Relaxed structures: SrF2

In SrF2, every Sr atom was replaced by Cd, Ba or Pb. Each began in the structure of SrF2, and the atoms and the lattice relaxed within its symmetry.

BaF2 (Fm-3m), held on the lattice of SrF2, relaxed in PBE (Quantum ESPRESSO):
{"group": "Fm-3m", "cell": {"a": 5.857}, "sites": [["Ba", "4a", 0, 0, 0], ["F", "8c", 0.25, 0.25, 0.25]]}
